Relaxed structures: MgSc2GeO6

In MgSc2GeO6, one O atom in 24 (site 1 of 3) was replaced by N, F or P. All runs used one cell of 40 atoms, in which the atoms and the lattice relaxed.

N substituting for O (site 1 of 3) in MgSc2GeO6 (P21/c), 1 in 24, spin-polarized, relaxed in r2SCAN:
40
Lattice="-5.0374 5.3407 0.0215 -4.9991 -5.3046 0.0116 -0.0119 0.0072 7.5278" pbc="T T T"
Ge -7.526 0.023 0.025
Ge -2.51 0.024 0.028
Mg -5.002 2.683 0.042
Mg -5.024 -2.609 0.053
O -4 -0.96 0.542
O -9.024 -0.94 0.511
O -8.41 1.622 0.558
O -3.402 1.591 0.627
O -6.83 -0.301 1.778
O -1.807 -0.31 1.796
Sc -4.858 -4.937 1.853
Sc -2.626 -2.294 1.885
Sc -4.879 0.384 1.899
O -5.716 -2.965 1.995
Sc -7.649 -2.269 1.983
O -5.72 2.356 2.017
O -3.542 -3.671 3.169
O -4.117 -1.066 3.197
O -4.159 4.249 3.193
O -3.538 1.687 3.323
Ge -5.006 -2.645 3.752
Mg -7.558 0.045 3.777
Mg -2.509 -0.004 3.781
Ge -5.044 2.69 3.787
O -6.576 -1.674 4.197
O -6.544 3.661 4.301
O -5.911 -4.212 4.383
O -5.938 1.109 4.358
N -4.298 -2.336 5.506
Sc -2.401 2.316 5.602
O -4.355 3.003 5.563
Sc -5.203 -0.327 5.678
Sc -7.331 2.304 5.716
Sc -5.18 4.988 5.71
O -3.232 0.321 5.788
O -8.228 0.358 5.769
O -6.639 -1.525 6.928
O -1.6 -1.545 6.988
O -1.02 1.012 7.045
O -6.03 1.017 7.061

N substituting for O (site 1 of 3) in MgSc2GeO6 (P21/c), 1 in 24, spin-polarized, relaxed in PBEsol:
40
Lattice="-5.0281 5.3333 0.0224 -4.9931 -5.3003 0.0127 -0.0133 0.007 7.5346" pbc="T T T"
Mg -5.018 -2.607 0.05
Ge -7.511 0.022 0.026
Ge -2.507 0.023 0.032
Mg -4.992 2.677 0.042
O -9.014 -0.941 0.518
O -3.997 -0.963 0.556
O -8.395 1.626 0.563
O -3.399 1.59 0.647
O -6.807 -0.314 1.781
O -1.791 -0.323 1.803
Sc -4.849 -4.931 1.851
Sc -2.628 -2.292 1.885
Sc -4.869 0.386 1.903
O -5.72 -2.976 1.997
Sc -7.642 -2.268 1.992
O -5.724 2.341 2.019
O -3.536 -3.672 3.158
O -4.109 -1.063 3.19
O -4.152 4.246 3.182
O -3.529 1.681 3.322
Ge -4.999 -2.647 3.76
Mg -7.548 0.044 3.781
Mg -2.505 -0.007 3.787
Ge -5.036 2.686 3.793
O -6.578 -1.677 4.201
O -6.536 3.658 4.32
O -5.907 -4.214 4.404
O -5.932 1.103 4.373
N -4.283 -2.321 5.506
Sc -2.39 2.311 5.604
O -4.333 3.011 5.571
Sc -5.199 -0.333 5.679
Sc -7.322 2.302 5.724
Sc -5.176 4.98 5.722
O -3.241 0.33 5.796
O -8.23 0.369 5.773
O -6.628 -1.528 6.917
O -1.597 -1.546 6.986
O -1.016 1.011 7.049
O -6.014 1.013 7.061

F substituting for O (site 1 of 3) in MgSc2GeO6 (P21/c), 1 in 24, spin-polarized, relaxed in r2SCAN:
40
Lattice="-5.0538 5.333 -0.0287 -5.0435 -5.3234 -0.0102 0.0414 -0.0131 7.5644" pbc="T T T"
Ge -2.52 0.014 0.046
Mg -4.998 2.644 -0.011
Mg -5.059 -2.614 0.062
O -8.993 -1.022 0.434
O -8.421 1.567 0.51
O -3.404 1.571 0.628
O -3.966 -1.01 0.652
O -6.827 -0.344 1.67
Sc -4.884 -4.982 1.753
O -1.787 -0.335 1.816
O -5.772 -3.003 1.938
Sc -2.621 -2.331 1.885
Sc -4.885 0.366 1.925
Sc -7.728 -2.269 1.979
O -5.727 2.339 1.955
O -4.219 4.267 3.137
O -3.58 -3.668 3.159
O -4.193 -0.98 3.332
O -3.571 1.671 3.315
Ge -5.142 -2.687 3.651
Mg -7.65 0.05 3.736
Ge -5.069 2.691 3.735
Mg -2.486 -0.025 3.769
O -6.813 -1.723 4.046
O -5.977 1.08 4.282
O -6.588 3.606 4.26
O -6.001 -4.273 4.421
Sc -5.117 -0.377 5.48
O -4.381 2.984 5.521
Sc -2.41 2.311 5.559
O -8.262 0.358 5.732
Sc -7.238 2.246 5.719
Sc -5.176 4.982 5.693
O -3.206 0.314 5.842
F -4.037 -2.253 5.95
O -6.531 -1.549 6.767
O -5.988 0.976 6.944
O -1.532 -1.573 7.028
O -0.929 0.953 7.14
Ge -7.472 -0.032 7.489

F substituting for O (site 1 of 3) in MgSc2GeO6 (P21/c), 1 in 24, spin-polarized, relaxed in PBEsol:
40
Lattice="-5.0552 5.3369 -0.0174 -5.0307 -5.3139 -0.0098 0.0326 -0.0054 7.5745" pbc="T T T"
Mg -4.986 2.64 -0.003
Mg -5.06 -2.602 0.055
Ge -2.519 0.018 0.064
O -8.98 -1.016 0.447
O -8.406 1.586 0.491
O -3.968 -1.014 0.673
O -3.407 1.568 0.673
Sc -4.868 -4.968 1.731
O -6.803 -0.346 1.673
Sc -2.599 -2.341 1.849
O -1.774 -0.353 1.832
O -5.784 -3.01 1.929
Sc -4.874 0.373 1.947
Sc -7.719 -2.251 1.998
O -5.726 2.333 1.967
O -3.563 -3.661 3.114
O -4.226 4.282 3.133
O -3.562 1.686 3.347
O -4.208 -0.941 3.372
Ge -5.128 -2.676 3.644
Mg -7.651 0.067 3.75
Mg -2.475 -0.021 3.775
Ge -5.075 2.71 3.754
O -6.807 -1.708 4.052
O -5.988 1.101 4.31
O -6.588 3.628 4.31
O -5.995 -4.248 4.474
Sc -5.116 -0.341 5.492
Sc -2.425 2.327 5.545
O -4.376 3.009 5.546
O -8.277 0.384 5.739
Sc -7.25 2.258 5.749
Sc -5.196 4.986 5.727
F -4.06 -2.234 5.918
O -3.22 0.341 5.871
O -6.527 -1.535 6.749
O -5.982 0.991 6.946
O -1.546 -1.581 7.051
O -0.916 0.938 7.182
Ge -7.467 -0.024 7.495

P substituting for O (site 1 of 3) in MgSc2GeO6 (P21/c), 1 in 24, spin-polarized, relaxed in r2SCAN:
40
Lattice="-5.1154 5.3616 0.0715 -5.0447 -5.2947 -0.0402 -0.0099 0.0792 7.7899" pbc="T T T"
Ge -2.489 0.072 0.041
Ge -7.662 0.064 0.074
Mg -5.024 2.783 0.14
Mg -5.197 -2.563 0.169
O -4.078 -0.863 0.419
O -9.101 -0.926 0.64
O -8.57 1.645 0.636
O -3.442 1.623 0.698
O -6.887 -0.281 1.808
O -1.824 -0.343 1.779
Sc -4.89 -4.971 1.913
Sc -2.663 -2.349 1.918
Sc -4.918 0.423 1.897
O -5.854 -3.009 1.987
Sc -7.79 -2.215 2.106
O -5.824 2.373 2.181
O -4.138 -1.119 3.049
O -3.629 -3.732 3.14
O -3.687 1.635 3.402
O -4.218 4.26 3.363
Ge -5.163 -2.632 3.664
Mg -2.595 -0.024 3.886
Ge -5.105 2.71 3.942
Mg -7.631 0.098 3.952
O -6.811 -1.754 4.094
O -0.979 1.047 4.44
O -6.592 3.699 4.476
O -5.997 1.126 4.654
P -4.292 -2.282 5.656
Sc -2.366 2.437 5.797
O -4.42 3.06 5.779
Sc -5.276 5.115 5.897
O -3.204 0.489 6.017
Sc -7.115 2.371 5.994
O -8.329 0.472 6.051
Sc -5.15 -0.014 6.193
O -6.736 -1.335 7.139
O -1.522 -1.394 7.177
O -1.05 1.152 7.237
O -6.118 1.212 7.481

P substituting for O (site 1 of 3) in MgSc2GeO6 (P21/c), 1 in 24, spin-polarized, relaxed in PBEsol:
40
Lattice="-5.1067 5.3516 0.0732 -5.0364 -5.2851 -0.0373 -0.0134 0.078 7.8037" pbc="T T T"
Ge -2.483 0.072 0.042
Ge -7.649 0.067 0.081
Mg -5.004 2.779 0.128
Mg -5.197 -2.554 0.177
O -4.084 -0.854 0.41
O -8.561 1.651 0.649
O -9.085 -0.926 0.664
O -3.433 1.624 0.715
O -1.81 -0.36 1.779
O -6.859 -0.294 1.81
Sc -4.881 -4.963 1.922
Sc -2.658 -2.352 1.925
Sc -4.903 0.427 1.896
O -5.861 -3.022 1.993
Sc -7.787 -2.209 2.119
O -5.827 2.354 2.194
O -4.126 -1.118 3.035
O -3.621 -3.728 3.143
O -3.684 1.621 3.399
O -4.212 4.257 3.364
Ge -5.156 -2.623 3.669
Mg -2.605 -0.033 3.908
Mg -7.621 0.099 3.972
Ge -5.094 2.701 3.96
O -6.816 -1.756 4.095
O -0.987 1.044 4.464
O -6.584 3.693 4.5
O -5.989 1.117 4.688
P -4.288 -2.285 5.672
Sc -2.339 2.426 5.8
O -4.394 3.068 5.791
Sc -5.278 5.105 5.906
O -3.209 0.494 6.025
Sc -7.103 2.366 6.01
O -8.337 0.496 6.066
Sc -5.146 -0.017 6.216
O -6.726 -1.324 7.129
O -1.514 -1.392 7.173
O -1.048 1.154 7.237
O -6.106 1.215 7.496
